Relaxed structures: Zr2SSe3

In a sheet of Zr2SSe3, one Se atom in 18 (site 3 of 3) was replaced by P, Cl or As. All runs used one cell of 36 atoms, in which the atoms and the in-plane lattice relaxed.

A sheet of Zr2SSe3, relaxed in r2SCAN:
36
Lattice="0 -13.0924 0 11.3424 6.5462 0 0 0 16.2259" pbc="T T F"
Se 0 -11.451 6.549
Se 1.89 -8.194 6.536
Se 5.671 -8.194 6.536
Se 0 -4.905 6.549
Se 3.781 -4.905 6.549
Se 7.562 -4.905 6.549
Se 1.89 -1.648 6.536
Se 5.671 -1.648 6.536
Se 9.452 -1.648 6.536
Se 3.781 1.641 6.549
Se 7.562 1.642 6.549
Se 9.452 4.898 6.536
Zr 0 -9.261 8.124
Zr 3.781 -9.261 8.124
Zr 1.89 -6.018 8.137
Zr 5.671 -6.018 8.137
Zr 9.452 -6.018 8.137
Zr 0 -2.715 8.124
Zr 3.781 -2.715 8.124
Zr 7.562 -2.715 8.124
Zr 1.89 0.528 8.137
Zr 5.671 0.528 8.137
Zr 9.452 0.528 8.137
Zr 7.562 3.832 8.124
S 0 -7.092 9.501
S 3.781 -7.092 9.501
S 7.562 -7.092 9.501
S 0 -0.545 9.501
S 3.781 -0.545 9.501
S 7.562 -0.545 9.501
Se 1.89 -10.37 9.698
Se 1.89 -3.824 9.698
Se 5.671 -3.824 9.698
Se 9.452 -3.824 9.698
Se 5.671 2.723 9.698
Se 9.452 2.723 9.698

P substituting for Se (site 3 of 3) in a sheet of Zr2SSe3, 1 in 18, relaxed in r2SCAN:
36
Lattice="0 -13.0339 0 11.2893 6.5169 0 0 0 16.2259" pbc="T T F"
Se 1.893 -8.157 6.513
Se 5.653 -8.151 6.524
Se 0 -4.895 6.539
Se 7.518 -4.874 6.529
Se 1.876 -1.649 6.511
Se 5.636 -1.634 6.524
Se 9.396 -1.64 6.513
Se 3.771 1.643 6.529
Se 9.413 4.868 6.511
Se 3.763 -4.884 6.551
Se 7.527 1.633 6.551
P 0 -11.399 6.654
Zr 0 -9.296 8.082
Zr 3.759 -9.222 8.12
Zr 1.873 -6.01 8.149
Zr 9.477 -5.952 8.097
Zr 0 -2.699 8.118
Zr 3.753 -2.684 8.131
Zr 7.531 -2.705 8.12
Zr 9.416 0.507 8.149
Zr 1.813 0.564 8.097
Zr 7.537 3.833 8.131
Zr 5.663 -5.991 8.15
Zr 5.627 0.526 8.15
S 0 -7.073 9.508
S 3.767 -7.062 9.511
S 7.536 -7.056 9.507
S 0 -0.572 9.52
S 3.754 -0.539 9.507
S 7.522 -0.545 9.511
Se 1.904 -10.31 9.718
Se 1.879 -3.808 9.707
Se 5.642 -3.801 9.708
Se 9.385 -3.793 9.718
Se 5.648 2.716 9.708
Se 9.411 2.709 9.707

P substituting for Se (site 3 of 3) in a sheet of Zr2SSe3, 1 in 18, relaxed in PBEsol:
36
Lattice="0 -12.786 0 11.0742 6.393 0 0 0 16.2259" pbc="T T F"
Se 1.859 -8.002 6.494
Se 5.546 -7.995 6.507
Se 0 -4.803 6.519
Se 3.692 -4.791 6.53
Se 7.375 -4.781 6.508
Se 1.839 -1.618 6.493
Se 5.528 -1.602 6.507
Se 9.215 -1.609 6.494
Se 3.7 1.612 6.508
Se 7.383 1.602 6.53
Se 9.235 4.775 6.493
P 0 -11.181 6.636
Zr 0 -9.111 8.084
Zr 3.691 -9.045 8.124
Zr 1.838 -5.899 8.148
Zr 9.288 -5.843 8.1
Zr 0 -2.65 8.122
Zr 7.383 -2.652 8.124
Zr 3.677 -2.634 8.131
Zr 9.236 0.495 8.148
Zr 1.786 0.55 8.1
Zr 7.397 3.759 8.131
Zr 5.557 -5.874 8.152
Zr 5.517 0.519 8.152
S 0 -6.944 9.526
S 3.697 -6.926 9.528
S 7.399 -6.917 9.526
S 0 -0.561 9.535
S 3.675 -0.524 9.526
S 7.377 -0.533 9.528
Se 1.867 -10.114 9.734
Se 1.843 -3.739 9.724
Se 5.532 -3.728 9.726
Se 9.207 -3.721 9.734
Se 5.542 2.665 9.726
Se 9.231 2.654 9.724

Cl substituting for Se (site 3 of 3) in a sheet of Zr2SSe3, 1 in 18, relaxed in r2SCAN:
36
Lattice="0 -13.0489 0 11.2991 6.5244 0 0 0 16.2259" pbc="T T F"
Se 1.846 -8.19 6.531
Se 5.627 -8.175 6.498
Se 0 -4.869 6.518
Se 3.767 -4.89 6.491
Se 5.672 -1.65 6.498
Se 9.453 -1.665 6.531
Se 1.885 -1.597 6.522
Se 7.532 1.634 6.491
Se 9.414 4.928 6.522
Se 7.569 -4.909 6.552
Se 3.73 1.615 6.552
Cl 0 -11.409 6.725
Zr 3.755 -9.232 8.131
Zr 1.89 -5.967 8.096
Zr 5.621 -6.006 8.097
Zr 0 -2.686 8.118
Zr 3.788 -2.728 8.086
Zr 7.544 -2.708 8.131
Zr 5.678 0.519 8.097
Zr 9.409 0.557 8.096
Zr 7.511 3.796 8.086
Zr 0 -9.12 8.216
Zr 9.318 -6.053 8.213
Zr 1.981 0.471 8.213
S 3.763 -7.062 9.487
S 7.503 -7.087 9.532
S 0 -7.031 9.533
S 3.796 -0.562 9.532
S 0 -0.532 9.503
S 7.536 -0.537 9.487
Se 1.876 -10.345 9.717
Se 1.89 -3.815 9.687
Se 5.641 -3.821 9.69
Se 9.423 -3.821 9.717
Se 5.658 2.704 9.69
Se 9.409 2.709 9.687

Cl substituting for Se (site 3 of 3) in a sheet of Zr2SSe3, 1 in 18, relaxed in PBEsol:
36
Lattice="0 -12.8045 0 11.0874 6.4022 0 0 0 16.2259" pbc="T T F"
Se 1.813 -8.032 6.512
Se 5.519 -8.021 6.481
Se 0 -4.776 6.5
Se 3.696 -4.798 6.475
Se 7.423 -4.817 6.531
Se 1.851 -1.569 6.503
Se 5.569 -1.619 6.481
Se 9.274 -1.63 6.512
Se 3.664 1.585 6.531
Se 7.391 1.604 6.475
Se 9.236 4.834 6.503
Cl 0 -11.196 6.712
Zr 3.682 -9.063 8.132
Zr 1.852 -5.854 8.103
Zr 5.515 -5.898 8.104
Zr 3.721 -2.678 8.09
Zr 7.406 -2.661 8.132
Zr 0 -2.634 8.119
Zr 5.573 0.504 8.104
Zr 9.235 0.548 8.103
Zr 7.366 3.724 8.09
Zr 0 -8.958 8.204
Zr 9.149 -5.937 8.203
Zr 1.938 0.465 8.203
S 7.36 -6.954 9.546
S 0 -6.896 9.547
S 3.691 -6.93 9.507
S 3.727 -0.552 9.546
S 0 -0.519 9.518
S 7.397 -0.527 9.507
Se 1.839 -10.153 9.734
Se 9.248 -3.751 9.734
Se 1.854 -3.742 9.707
Se 5.536 -3.749 9.711
Se 5.551 2.653 9.711
Se 9.233 2.661 9.707

As substituting for Se (site 3 of 3) in a sheet of Zr2SSe3, 1 in 18, relaxed in r2SCAN:
36
Lattice="0 -13.0426 0 11.2977 6.5213 0 0 0 16.2259" pbc="T T F"
As 0 -11.407 6.519
Se 1.89 -8.166 6.521
Se 5.655 -8.158 6.527
Se 0 -4.897 6.542
Se 3.765 -4.888 6.547
Se 7.529 -4.878 6.536
Se 1.876 -1.644 6.518
Se 5.643 -1.637 6.527
Se 9.408 -1.645 6.521
Se 3.769 1.644 6.536
Se 7.533 1.634 6.547
Se 9.421 4.877 6.518
Zr 0 -9.276 8.112
Zr 3.763 -9.227 8.122
Zr 1.878 -6.01 8.147
Zr 5.663 -5.994 8.147
Zr 9.461 -5.969 8.126
Zr 0 -2.703 8.118
Zr 3.757 -2.69 8.128
Zr 7.535 -2.706 8.122
Zr 5.634 0.527 8.147
Zr 9.42 0.511 8.147
Zr 1.837 0.552 8.126
Zr 7.541 3.831 8.128
S 0 -7.07 9.513
S 3.769 -7.065 9.51
S 7.535 -7.064 9.511
S 0 -0.569 9.521
S 3.763 -0.543 9.511
S 7.528 -0.544 9.51
Se 1.903 -10.318 9.721
Se 1.881 -3.811 9.705
Se 5.645 -3.805 9.707
Se 9.394 -3.797 9.721
Se 5.653 2.716 9.707
Se 9.417 2.711 9.705

As substituting for Se (site 3 of 3) in a sheet of Zr2SSe3, 1 in 18, relaxed in PBEsol:
36
Lattice="0 -12.7928 0 11.0806 6.3964 0 0 0 16.2259" pbc="T T F"
As 0 -11.188 6.502
Se 1.854 -8.012 6.501
Se 5.547 -8.001 6.509
Se 0 -4.803 6.521
Se 3.693 -4.794 6.526
Se 7.387 -4.784 6.514
Se 1.839 -1.61 6.5
Se 5.534 -1.605 6.509
Se 9.226 -1.615 6.501
Se 3.693 1.612 6.514
Se 7.388 1.603 6.526
Se 9.242 4.786 6.5
Zr 0 -9.093 8.115
Zr 3.694 -9.049 8.125
Zr 1.843 -5.899 8.146
Zr 5.557 -5.876 8.148
Zr 9.273 -5.857 8.133
Zr 0 -2.654 8.121
Zr 7.386 -2.653 8.125
Zr 3.68 -2.639 8.128
Zr 1.807 0.539 8.133
Zr 5.523 0.52 8.148
Zr 9.238 0.497 8.146
Zr 7.4 3.757 8.128
S 0 -6.939 9.53
S 3.699 -6.928 9.526
S 7.395 -6.926 9.53
S 0 -0.56 9.539
S 3.686 -0.53 9.53
S 7.382 -0.531 9.526
Se 1.868 -10.119 9.74
Se 1.845 -3.74 9.723
Se 5.535 -3.732 9.724
Se 9.212 -3.723 9.74
Se 5.546 2.664 9.724
Se 9.235 2.656 9.723
